Relaxed structures: Al2SiO5

In Al2SiO5, one Si atom in 4 was replaced by Cr or Ge. All runs used one cell of 32 atoms, in which the atoms and the lattice relaxed.

Cr substituting for Si in Al2SiO5 (Pnma), 1 in 4, spin-polarized, relaxed in r2SCAN (VASP):
32
Lattice="0 5.8134 0 0.0396 0 7.5329 7.7111 0 0.0408" pbc="T T T"
O 3.986 4.36 0.163
O 1.626 0.04 0.958
O 1.626 2.866 0.958
Al 2.682 1.453 1.134
O 7.1 1.453 1.069
Cr 2.608 4.36 1.135
O 7.007 4.36 1.095
O 3.383 1.453 2.734
Al 6.521 1.453 2.713
Si 6.501 4.36 2.659
O 3.184 4.36 2.816
O 5.6 2.992 2.883
O 5.6 5.728 2.883
O 0.026 4.36 3.613
Al 3.882 0.007 3.814
Al 3.882 2.9 3.814
O 0.042 1.453 3.864
O 2.154 0.087 4.728
O 2.154 2.82 4.728
Al 1.226 4.36 4.842
Si 1.24 1.453 4.9
O 4.561 1.453 4.878
O 4.4 4.36 4.873
O 0.678 1.453 6.433
Si 5.132 1.453 6.417
Al 5.186 4.36 6.411
O 0.564 4.36 6.472
O 6.051 0.09 6.575
O 6.051 2.817 6.575
O 3.928 1.453 7.444
Al 7.736 0.017 7.564
Al 7.736 2.89 7.564

Cr substituting for Si in Al2SiO5 (Pnma), 1 in 4, spin-polarized, relaxed in PBE (VASP):
32
Lattice="0 5.8586 0 0.0361 0 7.611 7.8174 0 0.0371" pbc="T T T"
O 4.022 4.394 0.142
O 1.665 0.028 0.96
O 1.665 2.901 0.96
Al 2.719 1.465 1.148
O 7.22 1.465 1.079
Cr 2.669 4.394 1.139
O 7.109 4.394 1.109
Al 6.624 1.465 2.735
Si 6.594 4.394 2.686
O 3.431 1.465 2.764
O 3.239 4.394 2.832
O 5.684 3.012 2.908
O 5.684 5.776 2.908
O 0.019 4.394 3.654
Al 3.931 0.006 3.851
O 0.047 1.465 3.9
Al 3.931 2.923 3.851
O 2.17 0.083 4.776
O 2.17 2.846 4.776
Si 1.25 1.465 4.947
O 4.609 1.465 4.936
Al 1.222 4.394 4.896
O 4.454 4.394 4.917
O 0.679 1.465 6.496
Si 5.185 1.465 6.491
O 0.546 4.394 6.537
Al 5.249 4.394 6.469
O 6.117 0.091 6.65
O 6.117 2.838 6.65
O 3.978 1.465 7.531
Al 7.845 0.015 7.643
Al 7.845 2.914 7.643

Ge substituting for Si in Al2SiO5 (Pnma), 1 in 4, relaxed in r2SCAN (VASP):
32
Lattice="0 5.8016 0 0.0298 0 7.5312 7.704 0 0.0307" pbc="T T T"
O 3.963 4.351 0.174
O 1.647 0.013 0.947
O 1.647 2.888 0.947
Al 2.683 1.45 1.112
O 7.117 1.45 1.067
O 7.01 4.351 1.085
Ge 2.594 4.351 1.159
Si 6.494 4.351 2.646
O 3.368 1.45 2.719
Al 6.516 1.45 2.704
O 3.163 4.351 2.814
O 5.591 2.986 2.868
O 5.591 5.717 2.868
O 0.036 4.351 3.597
Al 3.875 0.004 3.809
Al 3.875 2.897 3.809
O 0.037 1.45 3.872
O 2.151 0.087 4.731
O 2.151 2.813 4.731
Al 1.222 4.351 4.841
Si 1.237 1.45 4.905
O 4.557 1.45 4.86
O 4.393 4.351 4.866
O 0.676 1.45 6.44
Si 5.119 1.45 6.402
Al 5.123 4.351 6.438
O 0.552 4.351 6.466
O 6.031 0.085 6.571
O 6.031 2.815 6.571
O 3.905 1.45 7.417
Al 7.708 0.013 7.544
Al 7.708 2.888 7.544

Ge substituting for Si in Al2SiO5 (Pnma), 1 in 4, relaxed in PBE (VASP):
32
Lattice="0 5.8512 0 0.029 0 7.6083 7.8112 0 0.0298" pbc="T T T"
O 4.018 4.388 0.173
O 1.681 0.016 0.952
O 1.681 2.909 0.952
Al 2.733 1.463 1.124
O 7.228 1.463 1.074
O 7.116 4.388 1.101
Ge 2.638 4.388 1.164
O 3.423 1.463 2.749
Al 6.619 1.463 2.727
Si 6.59 4.388 2.677
O 3.214 4.388 2.838
O 5.679 3.009 2.897
O 5.679 5.768 2.897
O 0.031 4.388 3.641
Al 3.927 0.004 3.848
Al 3.927 2.922 3.848
O 0.041 1.463 3.905
O 2.169 0.086 4.778
O 2.169 2.84 4.778
Si 1.246 1.463 4.95
O 4.609 1.463 4.916
Al 1.224 4.388 4.893
O 4.444 4.388 4.913
O 0.674 1.463 6.499
Si 5.183 1.463 6.472
O 0.547 4.388 6.534
Al 5.181 4.388 6.501
O 6.104 0.084 6.638
O 6.104 2.841 6.638
O 3.966 1.463 7.501
Al 7.814 0.013 7.619
Al 7.814 2.912 7.619
